Relaxed structures: C8H20AuF6N4P

Hydrostatic pressure was applied to C8H20AuF6N4P. The atoms and the lattice relaxed at each pressure.

C8H20AuF6N4P (C2/m), relaxed in HSE06+D3 (VASP):
{"group": "C2/m", "cell": {"a": 12.256, "b": 7.152, "c": 8.571, "beta": 98.54}, "sites": [["Au", "2c", 0, 0, 0.5], ["C", "4i", 0.1429, 0.5, 0.4913], ["C", "4i", 0.1475, 0, 0.8457], ["C", "4i", 0.168, 0, 0.5649], ["C", "4i", 0.2015, 0, 0.2919], ["F", "4i", 0.0889, 0.5, 0.879], ["F", "8j", 0.0702, 0.3405, 0.1042], ["H", "4i", 0.1033, 0.5, 0.5965], ["H", "4i", 0.1119, 0, 0.2687], ["H", "4i", 0.2053, 0, 0.955], ["H", "4i", 0.206, 0.5, 0.2517], ["H", "8j", 0.096, 0.1245, 0.8438], ["H", "8j", 0.1159, 0.3758, 0.4217], ["H", "8j", 0.2323, 0.1238, 0.2383], ["N", "4i", 0.2114, 0, 0.7162], ["N", "4i", 0.2383, 0, 0.4606], ["P", "2b", 0, 0.5, 0]]}

C8H20AuF6N4P (C2/m), relaxed in rVV10 (our DFT code):
{"group": "C2/m", "cell": {"a": 12.262, "b": 7.034, "c": 8.549, "beta": 98.4}, "sites": [["Au", "2c", 0, 0, 0.5], ["C", "4i", 0.1389, 0.5, 0.4927], ["C", "4i", 0.148, 0, 0.8498], ["C", "4i", 0.17, 0, 0.5657], ["C", "4i", 0.2031, 0, 0.2884], ["F", "4i", 0.0932, 0.5, 0.88], ["F", "8j", 0.0698, 0.3345, 0.1086], ["H", "4i", 0.0995, 0.5, 0.5995], ["H", "4i", 0.113, 0, 0.2663], ["H", "4i", 0.2032, 0.5, 0.2477], ["H", "4i", 0.2057, 0, 0.9604], ["H", "8j", 0.0961, 0.1273, 0.8466], ["H", "8j", 0.1119, 0.3727, 0.4227], ["H", "8j", 0.2342, 0.1268, 0.2346], ["N", "4i", 0.2134, 0, 0.719], ["N", "4i", 0.2408, 0, 0.4595], ["P", "2b", 0, 0.5, 0]]}

C8H20AuF6N4P (C2/m), relaxed in r2SCAN+D3(BJ) (our DFT code):
{"group": "C2/m", "cell": {"a": 12.152, "b": 7.023, "c": 8.568, "beta": 98.71}, "sites": [["Au", "2c", 0, 0, 0.5], ["C", "4i", 0.1394, 0.5, 0.491], ["C", "4i", 0.1482, 0, 0.8456], ["C", "4i", 0.1693, 0, 0.5646], ["C", "4i", 0.203, 0, 0.2906], ["F", "4i", 0.0867, 0.5, 0.8745], ["F", "8j", 0.0729, 0.3372, 0.102], ["H", "4i", 0.0995, 0.5, 0.5962], ["H", "4i", 0.1125, 0, 0.2677], ["H", "4i", 0.2031, 0.5, 0.2505], ["H", "4i", 0.2062, 0, 0.9555], ["H", "8j", 0.0962, 0.1267, 0.8424], ["H", "8j", 0.1124, 0.3734, 0.4212], ["H", "8j", 0.2342, 0.126, 0.2375], ["N", "4i", 0.2134, 0, 0.7165], ["N", "4i", 0.2403, 0, 0.4601], ["P", "2b", 0, 0.5, 0]]}

C8H20AuF6N4P (C2/m), at 1 GPa, relaxed in HSE06+D3 (VASP):
{"group": "C2/m", "cell": {"a": 12.124, "b": 6.919, "c": 8.42, "beta": 98.3}, "sites": [["Au", "2c", 0, 0, 0.5], ["C", "4i", 0.1398, 0.5, 0.4922], ["C", "4i", 0.1478, 0, 0.8505], ["C", "4i", 0.1693, 0, 0.5654], ["C", "4i", 0.2032, 0, 0.288], ["F", "4i", 0.0907, 0.5, 0.878], ["F", "8j", 0.0701, 0.3353, 0.1064], ["H", "4i", 0.0996, 0.5, 0.5994], ["H", "4i", 0.1127, 0, 0.2652], ["H", "4i", 0.2038, 0.5, 0.2487], ["H", "4i", 0.2057, 0, 0.9618], ["H", "8j", 0.0958, 0.1284, 0.8483], ["H", "8j", 0.1125, 0.3717, 0.4216], ["H", "8j", 0.2342, 0.1278, 0.2334], ["N", "4i", 0.2128, 0, 0.7191], ["N", "4i", 0.2404, 0, 0.4592], ["P", "2b", 0, 0.5, 0]]}

C8H20AuF6N4P (C2/m), at 1 GPa, relaxed in rVV10 (our DFT code):
{"group": "C2/m", "cell": {"a": 12.146, "b": 6.831, "c": 8.422, "beta": 98.26}, "sites": [["Au", "2c", 0, 0, 0.5], ["C", "4i", 0.1361, 0.5, 0.4943], ["C", "4i", 0.1486, 0, 0.8534], ["C", "4i", 0.1713, 0, 0.5656], ["C", "4i", 0.2043, 0, 0.2846], ["F", "4i", 0.0969, 0.5, 0.8827], ["F", "8j", 0.0683, 0.3297, 0.1125], ["H", "4i", 0.0964, 0.5, 0.6029], ["H", "4i", 0.1134, 0, 0.263], ["H", "4i", 0.2009, 0.5, 0.2457], ["H", "4i", 0.2065, 0, 0.9656], ["H", "8j", 0.0962, 0.1308, 0.8497], ["H", "8j", 0.1087, 0.369, 0.4234], ["H", "8j", 0.2355, 0.1304, 0.2299], ["N", "4i", 0.215, 0, 0.7209], ["N", "4i", 0.2426, 0, 0.4578], ["P", "2b", 0, 0.5, 0]]}

C8H20AuF6N4P (C2/m), at 1 GPa, relaxed in r2SCAN+D3(BJ) (our DFT code):
{"group": "C2/m", "cell": {"a": 12.032, "b": 6.799, "c": 8.43, "beta": 98.42}, "sites": [["Au", "2c", 0, 0, 0.5], ["C", "4i", 0.1365, 0.5, 0.4917], ["C", "4i", 0.1483, 0, 0.8499], ["C", "4i", 0.1705, 0, 0.565], ["C", "4i", 0.2048, 0, 0.287], ["F", "4i", 0.089, 0.5, 0.8744], ["F", "8j", 0.0724, 0.332, 0.1045], ["H", "4i", 0.0961, 0.5, 0.5986], ["H", "4i", 0.1136, 0, 0.2643], ["H", "4i", 0.2013, 0.5, 0.2481], ["H", "4i", 0.2065, 0, 0.9614], ["H", "8j", 0.0958, 0.1306, 0.8464], ["H", "8j", 0.1095, 0.3692, 0.421], ["H", "8j", 0.2363, 0.13, 0.2331], ["N", "4i", 0.2146, 0, 0.7189], ["N", "4i", 0.2423, 0, 0.4588], ["P", "2b", 0, 0.5, 0]]}

C8H20AuF6N4P (C2/m), at 2 GPa, relaxed in HSE06+D3 (VASP):
{"group": "C2/m", "cell": {"a": 12.03, "b": 6.755, "c": 8.312, "beta": 98.13}, "sites": [["Au", "2c", 0, 0, 0.5], ["C", "4i", 0.1377, 0.5, 0.4951], ["C", "4i", 0.1487, 0, 0.8532], ["C", "4i", 0.1703, 0, 0.5649], ["C", "4i", 0.2036, 0, 0.284], ["F", "4i", 0.096, 0.5, 0.8839], ["F", "8j", 0.0672, 0.3315, 0.1115], ["H", "4i", 0.0976, 0.5, 0.604], ["H", "4i", 0.1125, 0, 0.2621], ["H", "4i", 0.2017, 0.5, 0.2479], ["H", "4i", 0.2067, 0, 0.9657], ["H", "8j", 0.0962, 0.1312, 0.8506], ["H", "8j", 0.1101, 0.3687, 0.4238], ["H", "8j", 0.2346, 0.1308, 0.2284], ["N", "4i", 0.2143, 0, 0.7201], ["N", "4i", 0.2417, 0, 0.4568], ["P", "2b", 0, 0.5, 0]]}

C8H20AuF6N4P (C2/m), at 2 GPa, relaxed in rVV10 (our DFT code):
{"group": "C2/m", "cell": {"a": 12.058, "b": 6.696, "c": 8.333, "beta": 98.12}, "sites": [["Au", "2c", 0, 0, 0.5], ["C", "4i", 0.1341, 0.5, 0.4949], ["C", "4i", 0.1488, 0, 0.8562], ["C", "4i", 0.1721, 0, 0.5661], ["C", "4i", 0.2052, 0, 0.2825], ["F", "4i", 0.0991, 0.5, 0.8841], ["F", "8j", 0.0674, 0.3265, 0.1147], ["H", "4i", 0.0942, 0.5, 0.6047], ["H", "4i", 0.1137, 0, 0.2613], ["H", "4i", 0.1995, 0.5, 0.244], ["H", "4i", 0.2068, 0, 0.9695], ["H", "8j", 0.096, 0.1332, 0.8521], ["H", "8j", 0.1066, 0.3663, 0.4234], ["H", "8j", 0.2365, 0.133, 0.2271], ["N", "4i", 0.2159, 0, 0.7227], ["N", "4i", 0.2439, 0, 0.457], ["P", "2b", 0, 0.5, 0]]}

C8H20AuF6N4P (C2/m), at 2 GPa, relaxed in r2SCAN+D3(BJ) (our DFT code):
{"group": "C2/m", "cell": {"a": 11.954, "b": 6.653, "c": 8.325, "beta": 98.25}, "sites": [["Au", "2c", 0, 0, 0.5], ["C", "4i", 0.1348, 0.5, 0.4937], ["C", "4i", 0.1492, 0, 0.8531], ["C", "4i", 0.1713, 0, 0.5649], ["C", "4i", 0.2051, 0, 0.2836], ["F", "4i", 0.0938, 0.5, 0.8791], ["F", "8j", 0.07, 0.3285, 0.1092], ["H", "4i", 0.0943, 0.5, 0.6022], ["H", "4i", 0.1134, 0, 0.2617], ["H", "4i", 0.1996, 0.5, 0.2471], ["H", "4i", 0.2075, 0, 0.9657], ["H", "8j", 0.0963, 0.1332, 0.8494], ["H", "8j", 0.1076, 0.3664, 0.4223], ["H", "8j", 0.2367, 0.1328, 0.2287], ["N", "4i", 0.2158, 0, 0.7203], ["N", "4i", 0.2434, 0, 0.457], ["P", "2b", 0, 0.5, 0]]}

C8H20AuF6N4P (C2/m), at 3 GPa, relaxed in HSE06+D3 (VASP):
{"group": "C2/m", "cell": {"a": 11.949, "b": 6.635, "c": 8.234, "beta": 98.05}, "sites": [["Au", "2c", 0, 0, 0.5], ["C", "4i", 0.1358, 0.5, 0.4959], ["C", "4i", 0.1491, 0, 0.8553], ["C", "4i", 0.1712, 0, 0.5649], ["C", "4i", 0.2043, 0, 0.2817], ["F", "4i", 0.0978, 0.5, 0.8849], ["F", "8j", 0.0666, 0.3287, 0.1134], ["H", "4i", 0.0955, 0.5, 0.606], ["H", "4i", 0.1127, 0, 0.2603], ["H", "4i", 0.2001, 0.5, 0.2466], ["H", "4i", 0.2072, 0, 0.969], ["H", "8j", 0.0962, 0.1334, 0.8524], ["H", "8j", 0.1081, 0.3663, 0.4241], ["H", "8j", 0.2353, 0.1331, 0.2256], ["N", "4i", 0.2154, 0, 0.7214], ["N", "4i", 0.2429, 0, 0.4558], ["P", "2b", 0, 0.5, 0]]}

C8H20AuF6N4P (C2/m), at 3 GPa, relaxed in rVV10 (our DFT code):
{"group": "C2/m", "cell": {"a": 11.996, "b": 6.583, "c": 8.263, "beta": 98.05}, "sites": [["Au", "2c", 0, 0, 0.5], ["C", "4i", 0.1327, 0.5, 0.4954], ["C", "4i", 0.1492, 0, 0.8582], ["C", "4i", 0.1726, 0, 0.5662], ["C", "4i", 0.2057, 0, 0.2806], ["F", "4i", 0.1007, 0.5, 0.8853], ["F", "8j", 0.0667, 0.3237, 0.1165], ["H", "4i", 0.0926, 0.5, 0.6061], ["H", "4i", 0.1138, 0, 0.2598], ["H", "4i", 0.1983, 0.5, 0.2429], ["H", "4i", 0.2072, 0, 0.9725], ["H", "8j", 0.0961, 0.1353, 0.8539], ["H", "8j", 0.1051, 0.3641, 0.4234], ["H", "8j", 0.2371, 0.1351, 0.2247], ["N", "4i", 0.2167, 0, 0.7239], ["N", "4i", 0.2448, 0, 0.4562], ["P", "2b", 0, 0.5, 0]]}

C8H20AuF6N4P (C2/m), at 3 GPa, relaxed in r2SCAN+D3(BJ) (our DFT code):
{"group": "C2/m", "cell": {"a": 11.887, "b": 6.544, "c": 8.246, "beta": 98.15}, "sites": [["Au", "2c", 0, 0, 0.5], ["C", "4i", 0.1333, 0.5, 0.4944], ["C", "4i", 0.1495, 0, 0.8555], ["C", "4i", 0.1719, 0, 0.5651], ["C", "4i", 0.2057, 0, 0.2815], ["F", "4i", 0.0961, 0.5, 0.8809], ["F", "8j", 0.0689, 0.3258, 0.1116], ["H", "4i", 0.0926, 0.5, 0.6039], ["H", "4i", 0.1135, 0, 0.2601], ["H", "4i", 0.1983, 0.5, 0.2457], ["H", "4i", 0.2079, 0, 0.9692], ["H", "8j", 0.0963, 0.1353, 0.8516], ["H", "8j", 0.106, 0.3643, 0.4223], ["H", "8j", 0.2373, 0.1349, 0.226], ["N", "4i", 0.2166, 0, 0.7218], ["N", "4i", 0.2444, 0, 0.4562], ["P", "2b", 0, 0.5, 0]]}

C8H20AuF6N4P (C2/m), at 4 GPa, relaxed in HSE06+D3 (VASP):
{"group": "C2/m", "cell": {"a": 11.884, "b": 6.533, "c": 8.172, "beta": 98.01}, "sites": [["Au", "2c", 0, 0, 0.5], ["C", "4i", 0.1343, 0.5, 0.4968], ["C", "4i", 0.1493, 0, 0.8562], ["C", "4i", 0.1719, 0, 0.5644], ["C", "4i", 0.205, 0, 0.2795], ["F", "4i", 0.0992, 0.5, 0.8856], ["F", "8j", 0.0662, 0.3262, 0.115], ["H", "4i", 0.0937, 0.5, 0.6076], ["H", "4i", 0.1128, 0, 0.2585], ["H", "4i", 0.1988, 0.5, 0.2461], ["H", "4i", 0.2073, 0, 0.9709], ["H", "8j", 0.0961, 0.1353, 0.8525], ["H", "8j", 0.1064, 0.3643, 0.4245], ["H", "8j", 0.236, 0.135, 0.2228], ["N", "4i", 0.2163, 0, 0.7219], ["N", "4i", 0.2439, 0, 0.4545], ["P", "2b", 0, 0.5, 0]]}

C8H20AuF6N4P (C2/m), at 4 GPa, relaxed in rVV10 (our DFT code):
{"group": "C2/m", "cell": {"a": 11.941, "b": 6.494, "c": 8.203, "beta": 98.0}, "sites": [["Au", "2c", 0, 0, 0.5], ["C", "4i", 0.1315, 0.5, 0.4961], ["C", "4i", 0.1496, 0, 0.8598], ["C", "4i", 0.1732, 0, 0.5662], ["C", "4i", 0.2061, 0, 0.279], ["F", "4i", 0.1022, 0.5, 0.8864], ["F", "8j", 0.0661, 0.3215, 0.1182], ["H", "4i", 0.0913, 0.5, 0.6076], ["H", "4i", 0.1138, 0, 0.2586], ["H", "4i", 0.1971, 0.5, 0.242], ["H", "4i", 0.2077, 0, 0.9749], ["H", "8j", 0.0963, 0.137, 0.8551], ["H", "8j", 0.1037, 0.3623, 0.4236], ["H", "8j", 0.2374, 0.1369, 0.2226], ["N", "4i", 0.2175, 0, 0.7248], ["N", "4i", 0.2456, 0, 0.4555], ["P", "2b", 0, 0.5, 0]]}

C8H20AuF6N4P (C2/m), at 4 GPa, relaxed in r2SCAN+D3(BJ) (our DFT code):
{"group": "C2/m", "cell": {"a": 11.833, "b": 6.457, "c": 8.177, "beta": 98.08}, "sites": [["Au", "2c", 0, 0, 0.5], ["C", "4i", 0.1322, 0.5, 0.4948], ["C", "4i", 0.1495, 0, 0.8576], ["C", "4i", 0.1724, 0, 0.5655], ["C", "4i", 0.2061, 0, 0.2799], ["F", "4i", 0.0985, 0.5, 0.8833], ["F", "8j", 0.0677, 0.3236, 0.1141], ["H", "4i", 0.0913, 0.5, 0.6053], ["H", "4i", 0.1136, 0, 0.2589], ["H", "4i", 0.1974, 0.5, 0.2442], ["H", "4i", 0.2079, 0, 0.9723], ["H", "8j", 0.0962, 0.1369, 0.8533], ["H", "8j", 0.1046, 0.3625, 0.4222], ["H", "8j", 0.2377, 0.1366, 0.2238], ["N", "4i", 0.2173, 0, 0.7232], ["N", "4i", 0.2452, 0, 0.4556], ["P", "2b", 0, 0.5, 0]]}
